Relaxed structures: MoB2

The amount of C in MoB2 was varied, by putting it in place of one B atom (site 2 of 3) in cells of 48 and 12 atoms. In each cell the atoms and the lattice relaxed.

C substituting for B (site 2 of 3) in MoB2 (P63/mmc), 3.12% C, relaxed in r2SCAN (our DFT code):
{"group": "P-6m2", "cell": {"a": 6.008, "c": 13.965}, "sites": [["B", "1b", 0, 0, 0.5], ["B", "1c", "1/3", "2/3", 0], ["B", "1f", "2/3", "1/3", 0.5], ["B", "2h", "1/3", "2/3", 0.2277], ["B", "2i", "2/3", "1/3", 0.2729], ["B", "3j", 0.3243, 0.1622, 0], ["B", "3j", 0.5001, 0.0003, 0], ["B", "3k", 0.0001, 0.5, 0.5], ["B", "3k", 0.1667, 0.3333, 0.5], ["B", "6n", 0.1668, 0.3336, 0.273], ["B", "6n", 0.3336, 0.1668, 0.2278], ["C", "1a", 0, 0, 0], ["Mo", "2h", "1/3", "2/3", 0.3864], ["Mo", "2i", "2/3", "1/3", 0.1135], ["Mo", "6n", 0.1686, 0.3372, 0.115], ["Mo", "6n", 0.3345, 0.1672, 0.3862]]}

C substituting for B (site 2 of 3) in MoB2 (P63/mmc), 3.12% C, relaxed in PBEsol (our DFT code):
{"group": "P-6m2", "cell": {"a": 5.983, "c": 13.903}, "sites": [["B", "1b", 0, 0, 0.5], ["B", "1c", "1/3", "2/3", 0], ["B", "1f", "2/3", "1/3", 0.5], ["B", "2h", "1/3", "2/3", 0.2272], ["B", "2i", "2/3", "1/3", 0.2731], ["B", "3j", 0.3248, 0.1624, 0], ["B", "3j", 0.5002, 0.0004, 0], ["B", "3k", 0, 0.5, 0.5], ["B", "3k", 0.1667, 0.3334, 0.5], ["B", "6n", 0.1668, 0.3336, 0.2732], ["B", "6n", 0.3336, 0.1668, 0.2274], ["C", "1a", 0, 0, 0], ["Mo", "2h", "1/3", "2/3", 0.3863], ["Mo", "2i", "2/3", "1/3", 0.1133], ["Mo", "6n", 0.1677, 0.3354, 0.1145], ["Mo", "6n", 0.3341, 0.167, 0.3863]]}

C substituting for B (site 2 of 3) in MoB2 (P63/mmc), 12.5% C, relaxed in r2SCAN (our DFT code):
12
Lattice="2.9487 0 0 -1.4744 2.5537 0 0 0 14.4177" pbc="T T T"
B 1.474 0.851 0.237
Mo 0 1.702 1.777
C 0 0 3.604
B 1.474 0.851 3.604
Mo 0 1.702 5.431
B 1.474 0.851 6.972
B 0 1.702 7.58
Mo 1.474 0.851 9.197
B 0 0 10.813
B 0 1.702 10.813
Mo 1.474 0.851 12.429
B 0 1.702 14.047

C substituting for B (site 2 of 3) in MoB2 (P63/mmc), 12.5% C, relaxed in PBEsol (our DFT code):
12
Lattice="2.9464 0 0 -1.4732 2.5517 0 0 0 14.2014" pbc="T T T"
B 1.473 0.851 0.271
Mo 0 1.701 1.817
C 0 0 3.55
B 1.473 0.851 3.55
Mo 0 1.701 5.283
B 1.473 0.851 6.83
B 0 1.701 7.449
Mo 1.473 0.851 9.047
B 0 0 10.651
B 0 1.701 10.651
Mo 1.473 0.851 12.256
B 0 1.701 13.853

C substituting for B (site 2 of 3) in MoB2 (P63/mmc), 12.5% C, relaxed in r2SCAN+rVV10 (VASP):
12
Lattice="2.9479 0 0 -1.4739 2.5529 0 0 0 14.4084" pbc="T T T"
B 1.474 0.851 0.241
Mo 0 1.702 1.781
C 0 0 3.602
B 1.474 0.851 3.602
Mo 0 1.702 5.423
B 1.474 0.851 6.964
B 0 1.702 7.573
Mo 1.474 0.851 9.189
B 0 0 10.806
B 0 1.702 10.806
Mo 1.474 0.851 12.424
B 0 1.702 14.039
